Crystal record: Hf4NbMoC2N4 (P1)

This crystal was derived from Hf4NbMoN6 (Amm2; itself made from HfN by substitution) by replacing 33.3% of the N by C in an ordered pattern.

How was it computed?
Our DFT code relaxed the cell in r2SCAN, with our DFT code's soft PAW datasets, plane waves to 500 eV, Gaussian smearing of 0.1 eV. A copy was also relaxed with the hybrid HSE06 (our DFT code).

Computing times, on virtual CPUs of a shared AMD EPYC server
Method | k-points | One run
r2SCAN (our DFT code) | 6×7×7 | 2.8 min on 2 CPUs
r2SCAN (VASP) | 6×7×7 | not given
r2SCAN+SOC (our DFT code) | 6×7×7 | 3.9 min on 6 CPUs
HISS+SOC (our DFT code) | 6×7×7 | 13 min on 16 CPUs
HSE06 (our DFT code) | 6×7×7 | 5.6 min on 8 CPUs
One run is the wall time to compute the 12-atom cell from scratch, at fixed geometry with those k-points, plus any analysis of its bands, orbitals and charges, which differs between methods.

The formation energy's elemental references include diamond-cubic C. HSE06 tends to make a metal's bands too wide and its moments too large, so a GGA is often nearer to measurement. The density of states is a broadened average over interpolated bands, and can be 20% or more from the value at the Fermi level itself.

What does the calculation predict?
Property | r2SCAN | HSE06
Formation energy (eV/atom) | −1.250 | −1.152
Volume per atom (Å³) | 11.39 | 11.30
Density of states within 0.4 eV of E_F (states/eV per atom) | 0.35 | 0.28

It has no band gap in r2SCAN, and the states at the Fermi level are mainly Hf d, Mo d and Nb d. It has none in HISS+SOC or HSE06 either.

What is known of its stability?
At 0 K, the machine-learned potential PET-MAD-S 1.6 finds no imaginary vibration in a supercell of 48 atoms. Its r2SCAN energy of mixing from Hf4NbMoN6 and Hf4NbMoC6 in the Amm2 structure is −9 meV/atom.

Where are the atoms?
data_Hf4NbMoC2N4
_symmetry_space_group_name_H-M 'P1'
_symmetry_Int_Tables_number 1
_cell_length_a 5.375
_cell_length_b 5.38
_cell_length_c 5.46
_cell_angle_alpha 88.61
_cell_angle_beta 87.72
_cell_angle_gamma 60.06
loop_
_atom_site_label
_atom_site_fract_x
_atom_site_fract_y
_atom_site_fract_z
N1 0.0022 0 0.752
C1 0.0011 0.9995 0.2495
C2 0.3385 0.3229 0.7503
N2 0.3367 0.3248 0.2486
N3 0.6656 0.6724 0.7495
N4 0.6631 0.671 0.2499
Nb1 0.6653 0.0019 0.4977
Mo1 0.3282 0.0036 0.002
Hf1 0.3347 0.6684 0.5017
Hf2 0.6652 0.3351 0.9998
Hf3 0.9979 0.6679 0.9995
Hf4 0.0014 0.3324 0.4997